Monoclinic SrPbHf2O6 from first principles

This crystal was derived from PbHfO3 (Ima2) by replacing 50% of the Pb by Sr in an ordered pattern.

VASP relaxed the cell in HSE06, with PBE PAW potentials (O, Sr_sv, Hf_pv, Pb_d), a 520 eV cutoff, Gaussian smearing of 0.02 eV, 25% exact exchange screened at 0.2 1/Å, and energies, forces and stresses corrected to twice the k-points along each axis by r2SCAN's change. A copy was also relaxed with r2SCAN (VASP) and the machine-learned potential SevenNet-l3i5.

Computing times, on virtual CPUs of a shared Intel Xeon server
Method | k-points | One run
HSE06 (VASP) | 3×3×3 | 13 min on 16 CPUs
r2SCAN (VASP) | 6×6×6 | 3.9 min on 4 CPUs
SCAN (VASP) | 6×6×6 | 7.2 min on 2 CPUs
MGGAC (VASP) | 6×6×6 | 4.3 min on 4 CPUs
DD-RSH-CAM (VASP) | 3×3×3 | 10 min on 16 CPUs
HSE06+BSE (VASP) | 6×6×6 | 74 min on 16 CPUs
SevenNet-l3i5 | n/a | under 1 s on 1 CPU
One run is the wall time to compute the 10-atom cell from scratch, at fixed geometry with those k-points, plus any analysis of its bands, orbitals and charges, which differs between methods. One run of DD-RSH-CAM (VASP) leaves out the run for its permittivity. Semilocal runs correct the energies, forces and stresses of HSE06 (VASP) for a coarse k-mesh, and a single run's time leaves them out. The time of a method with +BSE in its name includes its semilocal bands and screening, but not the run whose gap it borrows.

Spin-orbit coupling is left out of the properties listed below, though the crystal holds Pb. The HSE06 k-mesh is coarse, which can put its gap about 0.05 eV off.

data_SrPbHf2O6
_symmetry_space_group_name_H-M 'Cm'
_symmetry_Int_Tables_number 8
_cell_length_a 11.077
_cell_length_b 5.609
_cell_length_c 5.521
_cell_angle_alpha 90
_cell_angle_beta 118.73
_cell_angle_gamma 90
loop_
_atom_site_label
_atom_site_fract_x
_atom_site_fract_y
_atom_site_fract_z
O1 0.2507 0.2465 0.3525
O2 0.4783 0.2782 0.9304
O3 0.0237 0.2172 0.4804
Hf1 0.9002 0 0.5773
Hf2 0.0981 0 0.276
Sr1 0.3762 0 0.1415
Pb1 0.6201 0 0.878

Property | HSE06 | r2SCAN | SevenNet-l3i5
Band gap (eV) | 3.77 | 3.11 | n/a
Formation energy (eV/atom) | −2.985 | −3.162 | −2.870
Volume per atom (Å³) | 15.04 | 15.05 | 15.54
Bulk modulus (GPa) | n/a | n/a | 101
Harmonic-mean electron mass (m_e) | n/a | 0.627 | n/a
Harmonic-mean hole mass (m_e) | n/a | 1.68 | n/a

In HSE06 the gap is indirect. Excitons were added by the Bethe-Salpeter equation (HSE06+BSE, in VASP), on r2SCAN bands moved rigidly to the gap of HSE06. The equation's k-mesh and limited bands can put its refractive index 5% off, or 10% near the absorption edge. HSE06's gap is often 1 to 3 eV too narrow in a wide-gap crystal, and about 1 eV in a thin film, which puts the excitons too low by as much, and an index up to 15% too high. In HSE06+BSE, the mean refractive index at 589 nm is 2.25.

At 0 K, SevenNet-l3i5 finds no imaginary vibration in a supercell of 80 atoms. Its HSE06 energy of mixing from PbHfO3 and SrHfO3 in the Ima2 structure is +7 meV/atom.